Relaxed structures: SrSnO3

The amount of In in SrSnO3 was varied, by putting it in place of one Sn atom in cells of 40 and 20 atoms. In each cell the atoms and the lattice relaxed.

In substituting for Sn in SrSnO3 (Pnma), 12.5% In, relaxed in r2SCAN:
{"group": "P-1", "cell": {"a": 8.128, "b": 8.128, "c": 9.941, "alpha": 114.09, "beta": 114.07, "gamma": 90.08}, "sites": [["In", "1c", 0, 0.5, 0], ["O", "2i", 0.0201, 0.8018, 0.5407], ["O", "2i", 0.0533, 0.7769, 0.0383], ["O", "2i", 0.0879, 0.6025, 0.2591], ["O", "2i", 0.1516, 0.1693, 0.2513], ["O", "2i", 0.2338, 0.0168, 0.9643], ["O", "2i", 0.239, 0.5192, 0.5401], ["O", "2i", 0.2653, 0.984, 0.4664], ["O", "2i", 0.2758, 0.4858, 0.0373], ["O", "2i", 0.3451, 0.3338, 0.7485], ["O", "2i", 0.4189, 0.9022, 0.7508], ["O", "2i", 0.4484, 0.7339, 0.9655], ["O", "2i", 0.4833, 0.7014, 0.466], ["Sn", "1a", 0, 0, 0], ["Sn", "1d", 0.5, 0, 0], ["Sn", "1e", 0.5, 0.5, 0], ["Sn", "2i", 0.2494, 0.2502, 0.4998], ["Sn", "2i", 0.2515, 0.7516, 0.5035], ["Sr", "2i", 0.1058, 0.1389, 0.7517], ["Sr", "2i", 0.1139, 0.64, 0.7521], ["Sr", "2i", 0.3844, 0.8558, 0.2498], ["Sr", "2i", 0.3897, 0.366, 0.2495]]}

In substituting for Sn in SrSnO3 (Pnma), 12.5% In, relaxed in PBEsol:
{"group": "P-1", "cell": {"a": 8.12, "b": 8.12, "c": 9.921, "alpha": 113.99, "beta": 113.99, "gamma": 90.33}, "sites": [["In", "1c", 0, 0.5, 0], ["O", "2i", 0.0223, 0.8076, 0.5447], ["O", "2i", 0.0588, 0.7788, 0.0422], ["O", "2i", 0.082, 0.6016, 0.2587], ["O", "2i", 0.1525, 0.1753, 0.2512], ["O", "2i", 0.2322, 0.0189, 0.9608], ["O", "2i", 0.237, 0.521, 0.5441], ["O", "2i", 0.2673, 0.9823, 0.4624], ["O", "2i", 0.2772, 0.484, 0.0409], ["O", "2i", 0.3439, 0.3281, 0.7485], ["O", "2i", 0.4249, 0.9033, 0.7507], ["O", "2i", 0.4427, 0.7318, 0.9619], ["O", "2i", 0.4809, 0.6953, 0.4619], ["Sn", "1a", 0, 0, 0], ["Sn", "1d", 0.5, 0, 0], ["Sn", "1e", 0.5, 0.5, 0], ["Sn", "2i", 0.2493, 0.2502, 0.4998], ["Sn", "2i", 0.2514, 0.7516, 0.5033], ["Sr", "2i", 0.1019, 0.141, 0.7518], ["Sr", "2i", 0.1118, 0.6439, 0.7522], ["Sr", "2i", 0.3865, 0.8514, 0.2496], ["Sr", "2i", 0.3939, 0.3635, 0.2493]]}

In substituting for Sn in SrSnO3 (Pnma), 25% In, spin-polarized, relaxed in r2SCAN:
20
Lattice="-0.0013 -0.0029 5.762 5.7706 0.0045 -0.0013 0.0063 8.1441 -0.0041" pbc="T T T"
In 2.885 0.002 -0.001
Sn 2.888 4.074 -0.003
Sr 5.596 6.122 0.036
O 2.782 2.101 0.416
O 1.263 4.389 1.262
O 1.206 7.839 1.265
O 4.158 4.383 1.626
O 4.161 7.841 1.682
O 5.684 2.059 2.468
Sr 2.723 6.117 2.843
Sn -0.001 -0.001 2.881
Sr 3.053 2.029 2.913
Sn 0.003 4.071 2.879
O 0.092 6.087 3.289
O 1.615 0.305 4.074
O 1.617 3.763 4.13
O 4.57 0.306 4.492
O 4.512 3.757 4.495
O 2.994 6.044 5.341
Sr 0.179 2.024 5.721

In substituting for Sn in SrSnO3 (Pnma), 25% In, spin-polarized, relaxed in PBEsol:
20
Lattice="-0.0014 -0.0011 5.7448 5.7731 0.0029 -0.0014 0.0041 8.1297 -0.0015" pbc="T T T"
In 2.887 0.001 -0.001
Sn 2.889 4.066 -0.001
Sr 5.565 6.115 0.05
O 2.755 2.096 0.454
O 1.244 4.415 1.238
O 1.194 7.797 1.247
O 4.139 4.407 1.645
O 4.147 7.793 1.692
O 5.658 2.054 2.42
Sr 2.692 6.11 2.826
Sn -0.001 -0.001 2.872
Sr 3.084 2.021 2.916
Sn 0.001 4.064 2.872
O 0.118 6.078 3.322
O 1.629 0.339 4.05
O 1.636 3.724 4.097
O 4.582 0.334 4.495
O 4.532 3.716 4.504
O 3.021 6.036 5.288
Sr 0.211 2.016 5.692
